Relaxed structures: Sc2TaNbO8

In Sc2TaNbO8, every Nb atom was replaced by V or Bi. Each began in the structure of Sc2TaNbO8, and the atoms and the lattice relaxed within its symmetry.

Sc2TaNbO8 (I-4), unstable to distortion according to a learned potential, relaxed in r2SCAN+rVV10:
{"group": "I-4", "cell": {"a": 4.983, "c": 10.43}, "sites": [["Nb", "2b", 0, 0, 0.5], ["O", "8g", 0.2029, 0.7553, 0.8427], ["O", "8g", 0.2043, 0.2523, 0.4071], ["Sc", "2a", 0, 0, 0], ["Sc", "2c", 0, 0.5, 0.25], ["Ta", "2d", 0, 0.5, 0.75]]}

Sc2TaVO8 (I-4), unstable to distortion according to a learned potential, relaxed in PBEsol:
{"group": "I-4", "cell": {"a": 4.919, "c": 10.453}, "sites": [["O", "8g", 0.1818, 0.7828, 0.8379], ["O", "8g", 0.191, 0.2289, 0.4121], ["Sc", "2a", 0, 0, 0], ["Sc", "2c", 0, 0.5, 0.25], ["Ta", "2d", 0, 0.5, 0.75], ["V", "2b", 0, 0, 0.5]]}

Sc2TaVO8 (I-4), unstable to distortion according to a learned potential, relaxed in r2SCAN+rVV10:
{"group": "I-4", "cell": {"a": 4.924, "c": 10.482}, "sites": [["O", "8g", 0.181, 0.7817, 0.8376], ["O", "8g", 0.1892, 0.23, 0.4127], ["Sc", "2a", 0, 0, 0], ["Sc", "2c", 0, 0.5, 0.25], ["Ta", "2d", 0, 0.5, 0.75], ["V", "2b", 0, 0, 0.5]]}

Sc2TaBiO8 (I-4), unstable to distortion according to a learned potential, relaxed in PBEsol:
{"group": "I-4", "cell": {"a": 5.046, "c": 10.562}, "sites": [["Bi", "2b", 0, 0, 0.5], ["O", "8g", 0.214, 0.7447, 0.842], ["O", "8g", 0.223, 0.2674, 0.401], ["Sc", "2a", 0, 0, 0], ["Sc", "2c", 0, 0.5, 0.25], ["Ta", "2d", 0, 0.5, 0.75]]}

Sc2TaBiO8 (I-4), unstable to distortion according to a learned potential, relaxed in r2SCAN+rVV10:
{"group": "I-4", "cell": {"a": 5.048, "c": 10.585}, "sites": [["Bi", "2b", 0, 0, 0.5], ["O", "8g", 0.2115, 0.7449, 0.8415], ["O", "8g", 0.219, 0.2679, 0.4025], ["Sc", "2a", 0, 0, 0], ["Sc", "2c", 0, 0.5, 0.25], ["Ta", "2d", 0, 0.5, 0.75]]}

Sc2TaBiO8 (I-4), held on the lattice of Sc2TaNbO8, relaxed in r2SCAN:
{"group": "I-4", "cell": {"a": 4.995, "c": 10.487}, "sites": [["Bi", "2b", 0, 0, 0.5], ["O", "8g", 0.214, 0.7455, 0.8429], ["O", "8g", 0.2221, 0.2657, 0.401], ["Sc", "2a", 0, 0, 0], ["Sc", "2c", 0, 0.5, 0.25], ["Ta", "2d", 0, 0.5, 0.75]]}

Sc2TaBiO8 (I-4), held on the lattice of Sc2TaNbO8, relaxed in PBEsol:
{"group": "I-4", "cell": {"a": 4.975, "c": 10.392}, "sites": [["Bi", "2b", 0, 0, 0.5], ["O", "8g", 0.2172, 0.7463, 0.8445], ["O", "8g", 0.2277, 0.2633, 0.3984], ["Sc", "2a", 0, 0, 0], ["Sc", "2c", 0, 0.5, 0.25], ["Ta", "2d", 0, 0.5, 0.75]]}

Sc2TaBiO8 (I-4), held on the lattice of Sc2TaNbO8, relaxed in r2SCAN+rVV10:
{"group": "I-4", "cell": {"a": 4.983, "c": 10.43}, "sites": [["Bi", "2b", 0, 0, 0.5], ["O", "8g", 0.2147, 0.7459, 0.8437], ["O", "8g", 0.2233, 0.2645, 0.4001], ["Sc", "2a", 0, 0, 0], ["Sc", "2c", 0, 0.5, 0.25], ["Ta", "2d", 0, 0.5, 0.75]]}
